Relaxed structures: Ca3GaN

One point defect at a time was put into Ca3GaN: N vacancy; Ga vacancy. The perfect cell has 35 atoms. Its lattice was held, and the atoms relaxed.

A neutral N vacancy in Ca3GaN (Pm-3m), 35-atom cell, relaxed in r2SCAN (our DFT code):
{"group": "R-3", "cell": {"a": 18.149, "c": 8.401}, "sites": [["Ca", "9e", 0, 0.5, 0], ["Ca", "18f", 0.0223, 0.6198, 0.3343], ["Ca", "18f", 0.0248, 0.1274, 0.3203], ["Ca", "18f", 0.0735, 0.8562, 0.9993], ["Ga", "3a", 0, 0, 0], ["Ga", "18f", 0.0464, 0.2322, 0.6633], ["N", "18f", 0.0471, 0.2388, 0.1653]]}

A neutral N vacancy in Ca3GaN (Pm-3m), 35-atom cell, relaxed in PBEsol (our DFT code):
{"group": "R-3", "cell": {"a": 18.005, "c": 8.335}, "sites": [["Ca", "9e", 0, 0.5, 0], ["Ca", "18f", 0.0224, 0.6198, 0.3342], ["Ca", "18f", 0.0248, 0.127, 0.321], ["Ca", "18f", 0.0734, 0.8563, 0.9993], ["Ga", "3a", 0, 0, 0], ["Ga", "18f", 0.0464, 0.2321, 0.6632], ["N", "18f", 0.0471, 0.2386, 0.1657]]}

A neutral N vacancy in Ca3GaN (Pm-3m), 35-atom cell, relaxed in LDA (CP2K):
{"group": "R-3", "cell": {"a": 17.867, "c": 8.271}, "sites": [["Ca", "9e", 0, 0.5, 0], ["Ca", "18f", 0.0224, 0.6197, 0.3337], ["Ca", "18f", 0.0247, 0.1265, 0.3217], ["Ca", "18f", 0.0734, 0.8564, 0.9991], ["Ga", "3a", 0, 0, 0], ["Ga", "18f", 0.0464, 0.232, 0.6633], ["N", "18f", 0.0471, 0.2386, 0.1658]]}

A neutral Ga vacancy in Ca3GaN (Pm-3m), 35-atom cell, relaxed in r2SCAN (our DFT code):
{"group": "R-3", "cell": {"a": 18.149, "c": 8.401}, "sites": [["Ca", "9e", 0, 0.5, 0], ["Ca", "18f", 0.0237, 0.6198, 0.3327], ["Ca", "18f", 0.024, 0.1216, 0.3393], ["Ca", "18f", 0.073, 0.8538, 0.0004], ["Ga", "18f", 0.0472, 0.2365, 0.6657], ["N", "3b", 0, 0, 0.5], ["N", "18f", 0.0472, 0.2364, 0.1652]]}

A neutral Ga vacancy in Ca3GaN (Pm-3m), 35-atom cell, relaxed in PBEsol (our DFT code):
{"group": "R-3", "cell": {"a": 18.005, "c": 8.335}, "sites": [["Ca", "9e", 0, 0.5, 0], ["Ca", "18f", 0.0237, 0.6196, 0.333], ["Ca", "18f", 0.0239, 0.1214, 0.339], ["Ca", "18f", 0.0728, 0.854, 0.0005], ["Ga", "18f", 0.0472, 0.2368, 0.6654], ["N", "3b", 0, 0, 0.5], ["N", "18f", 0.0472, 0.2364, 0.1653]]}

A neutral Ga vacancy in Ca3GaN (Pm-3m), 35-atom cell, relaxed in LDA (CP2K):
{"group": "R-3", "cell": {"a": 17.867, "c": 8.271}, "sites": [["Ca", "9e", 0, 0.5, 0], ["Ca", "18f", 0.0237, 0.6197, 0.333], ["Ca", "18f", 0.0237, 0.1213, 0.339], ["Ca", "18f", 0.0728, 0.8539, 0.0006], ["Ga", "18f", 0.0473, 0.2369, 0.6648], ["N", "3b", 0, 0, 0.5], ["N", "18f", 0.0472, 0.2366, 0.1653]]}
